Relaxed structures: Zn4S2SeTe

In Zn4S2SeTe, every Zn atom was replaced by Cd or Hg. Each began in the structure of Zn4S2SeTe, and the atoms and the lattice relaxed within its symmetry.

Zn4S2SeTe (P-4m2), relaxed in r2SCAN (our DFT code):
{"group": "P-4m2", "cell": {"a": 4.001, "c": 11.219}, "sites": [["S", "2f", 0.5, 0.5, 0.2394], ["Se", "1a", 0, 0, 0], ["Te", "1d", 0, 0, 0.5], ["Zn", "2g", 0, 0.5, 0.3535], ["Zn", "2g", 0, 0.5, 0.8741]]}

Zn4S2SeTe (P-4m2), relaxed in r2SCAN+D3(BJ)-ATM (our DFT code):
{"group": "P-4m2", "cell": {"a": 3.985, "c": 11.17}, "sites": [["S", "2f", 0.5, 0.5, 0.2394], ["Se", "1a", 0, 0, 0], ["Te", "1d", 0, 0, 0.5], ["Zn", "2g", 0, 0.5, 0.3533], ["Zn", "2g", 0, 0.5, 0.874]]}

Zn4S2SeTe (P-4m2), relaxed in LDA (SIESTA):
{"group": "P-4m2", "cell": {"a": 3.955, "c": 11.127}, "sites": [["S", "2f", 0.5, 0.5, 0.2392], ["Se", "1a", 0, 0, 0], ["Te", "1d", 0, 0, 0.5], ["Zn", "2g", 0, 0.5, 0.3521], ["Zn", "2g", 0, 0.5, 0.8734]]}

Cd4S2SeTe (P-4m2), relaxed in r2SCAN+D3(BJ)-ATM (our DFT code):
{"group": "P-4m2", "cell": {"a": 4.319, "c": 12.074}, "sites": [["Cd", "2g", 0, 0.5, 0.3544], ["Cd", "2g", 0, 0.5, 0.8742], ["S", "2f", 0.5, 0.5, 0.2396], ["Se", "1a", 0, 0, 0], ["Te", "1d", 0, 0, 0.5]]}

Cd4S2SeTe (P-4m2), relaxed in LDA (SIESTA):
{"group": "P-4m2", "cell": {"a": 4.253, "c": 11.933}, "sites": [["Cd", "2g", 0, 0.5, 0.3543], ["Cd", "2g", 0, 0.5, 0.8733], ["S", "2f", 0.5, 0.5, 0.2402], ["Se", "1a", 0, 0, 0], ["Te", "1d", 0, 0, 0.5]]}

Hg4S2SeTe (P-4m2), relaxed in r2SCAN+D3(BJ)-ATM (our DFT code):
{"group": "P-4m2", "cell": {"a": 4.347, "c": 12.181}, "sites": [["Hg", "2g", 0, 0.5, 0.3557], ["Hg", "2g", 0, 0.5, 0.874], ["S", "2f", 0.5, 0.5, 0.2404], ["Se", "1a", 0, 0, 0], ["Te", "1d", 0, 0, 0.5]]}

Hg4S2SeTe (P-4m2), relaxed in HSE06 (our DFT code):
{"group": "P-4m2", "cell": {"a": 4.353, "c": 12.269}, "sites": [["Hg", "2g", 0, 0.5, 0.3565], ["Hg", "2g", 0, 0.5, 0.8741], ["S", "2f", 0.5, 0.5, 0.2408], ["Se", "1a", 0, 0, 0], ["Te", "1d", 0, 0, 0.5]]}
